Crystal record: AuAlSSe (R3m)

AuAlSSe was built from AuInSSe (R3m; itself made from HgS by substitution) by replacing In by Sb, then replacing Sb by Al.

PBE+D3(BJ): plane-wave DFT (GPAW), gave the structure

Computing times, on virtual CPUs of a shared server
Method | k-points | One run
PBE+D3(BJ) (GPAW) | 11×11×11 | 3.8 min on 2 CPUs
One run is the wall time to compute the 4-atom cell from scratch, at fixed geometry with those k-points, plus any analysis of its bands, orbitals and charges, which differs between methods.

An atom moved by 0.9 Å as the cell relaxed, so its bonds may not be those that it was built with. A machine-learned potential finds that this structure, once disturbed, distorts and gains at least 66 meV per atom. The density of states is a broadened average over interpolated bands, and can be 20% or more from the value at the Fermi level itself. The formation energy's elemental references include the S8 molecule.

The crystal is trigonal (R3m). Its primitive cell in JSON:
{"lattice_angstrom": [[-4.1039, 0.0, 0.0], [2.052, -3.5541, 0.0], [2.052, 1.1847, 6.3736]], "species": ["S", "Se", "Al", "Au"], "fractional": [[0.7415, 0.8707, 0.6122], [0.7363, 0.3682, 0.1045], [0.9728, 0.9864, 0.9592], [0.0494, 0.5247, 0.5741]]}

Property | PBE+D3(BJ)
Formation energy (eV/atom) | −0.420
Volume per atom (Å³) | 23.24
Density of states at E_F (states/eV per atom) | 0.13

It has no band gap in PBE+D3(BJ).